Relaxed structures: HfWZn4

One point defect at a time was put into HfWZn4: Zn vacancy; W-on-Hf antisite; N interstitial. The perfect cell has 24 atoms. Its lattice was held, and the atoms relaxed.

HfWZn4 (F-43m), relaxed in r2SCAN (VASP):
{"group": "F-43m", "cell": {"a": 7.065}, "sites": [["Hf", "4a", 0, 0, 0], ["W", "4c", 0.25, 0.25, 0.25], ["Zn", "16e", 0.1244, 0.1244, 0.6244]]}

HfWZn4 (F-43m), relaxed in PBEsol (VASP):
{"group": "F-43m", "cell": {"a": 7.028}, "sites": [["Hf", "4a", 0, 0, 0], ["W", "4c", 0.25, 0.25, 0.25], ["Zn", "16e", 0.1244, 0.1244, 0.6244]]}

A neutral Zn vacancy in HfWZn4 (F-43m), 24-atom cell, relaxed in r2SCAN (VASP):
{"group": "R3m", "cell": {"a": 9.992, "c": 12.238}, "sites": [["Hf", "3a", 0, 0, 0.0038], ["Hf", "9b", 0.1695, 0.3389, 0.3325], ["W", "3a", 0, 0, 0.7477], ["W", "9b", 0.0063, 0.5031, 0.7509], ["Zn", "9b", 0.0815, 0.163, 0.5304], ["Zn", "9b", 0.1654, 0.0827, 0.2181], ["Zn", "9b", 0.1669, 0.3339, 0.7091], ["Zn", "18c", 0.0006, 0.2507, 0.875]]}

A neutral Zn vacancy in HfWZn4 (F-43m), 24-atom cell, relaxed in PBEsol (VASP):
{"group": "R3m", "cell": {"a": 9.94, "c": 12.173}, "sites": [["Hf", "3a", 0, 0, 0.0043], ["Hf", "9b", 0.1696, 0.3393, 0.3324], ["W", "3a", 0, 0, 0.7475], ["W", "9b", 0.0068, 0.5034, 0.7508], ["Zn", "9b", 0.0815, 0.1629, 0.5294], ["Zn", "9b", 0.1653, 0.0827, 0.2195], ["Zn", "9b", 0.167, 0.3341, 0.7091], ["Zn", "18c", 0.0005, 0.2508, 0.8748]]}

A neutral W-on-Hf antisite in HfWZn4 (F-43m), 24-atom cell, relaxed in r2SCAN (VASP):
{"group": "P-43m", "cell": {"a": 7.065}, "sites": [["Hf", "3c", 0, 0.5, 0.5], ["W", "1a", 0, 0, 0], ["W", "4e", 0.2402, 0.2402, 0.2402], ["Zn", "4e", 0.3757, 0.3757, 0.6243], ["Zn", "12i", 0.1237, 0.1237, 0.6261]]}

A neutral W-on-Hf antisite in HfWZn4 (F-43m), 24-atom cell, relaxed in PBEsol (VASP):
{"group": "P-43m", "cell": {"a": 7.028}, "sites": [["Hf", "3c", 0, 0.5, 0.5], ["W", "1a", 0, 0, 0], ["W", "4e", 0.2405, 0.2405, 0.2405], ["Zn", "4e", 0.3756, 0.3756, 0.6244], ["Zn", "12i", 0.1236, 0.1236, 0.6263]]}

A neutral N interstitial in HfWZn4 (F-43m), 24-atom cell, relaxed in r2SCAN (VASP):
25
Lattice="-7.0654 0 0 0 0 7.0654 0 7.0654 0" pbc="T T T"
Hf -3.606 3.569 0.032
Zn -0.927 4.399 0.832
Zn -4.481 0.846 0.911
Zn -6.21 2.645 0.855
Zn -2.747 6.185 0.962
W -1.786 1.739 1.746
W -5.319 5.284 1.746
Zn -0.824 6.186 2.526
Zn -6.155 0.846 2.584
Zn -4.426 2.643 2.639
Zn -2.648 4.4 2.657
Hf -7.034 3.569 3.46
Hf -3.442 0.009 3.623
Zn -0.741 1.117 4.229
Zn -6.103 6.185 4.318
Zn -2.703 2.627 4.363
Zn -4.408 4.4 4.417
W -5.32 1.739 5.279
W -1.787 5.036 5.279
N -1.787 6.876 5.279
Zn -6.233 4.399 6.139
Zn -0.873 2.626 6.193
Zn -4.539 6.186 6.241
Zn -2.836 1.117 6.325
Hf -0.131 0.01 6.934

A neutral N interstitial in HfWZn4 (F-43m), 24-atom cell, relaxed in PBEsol (VASP):
25
Lattice="-7.0283 0 0 0 0 7.0283 0 7.0283 0" pbc="T T T"
Hf -3.587 3.553 0.032
Zn -6.18 2.623 0.848
Zn -0.919 4.375 0.832
Zn -4.46 0.838 0.908
Zn -2.729 6.153 0.951
W -1.778 1.732 1.736
W -5.292 5.253 1.737
Zn -0.825 6.155 2.52
Zn -6.12 0.838 2.569
Zn -4.404 2.626 2.625
Zn -2.636 4.377 2.642
Hf -6.996 3.553 3.441
Hf -3.414 0.007 3.615
Zn -0.733 1.116 4.204
Zn -2.686 2.613 4.343
Zn -6.077 6.153 4.299
Zn -4.387 4.377 4.393
W -5.292 1.732 5.251
W -1.777 5.003 5.251
N -1.778 6.851 5.25
Zn -6.196 4.375 6.11
Zn -0.87 2.613 6.159
Zn -4.508 6.155 6.203
Zn -2.824 1.116 6.296
Hf -0.142 0.007 6.887
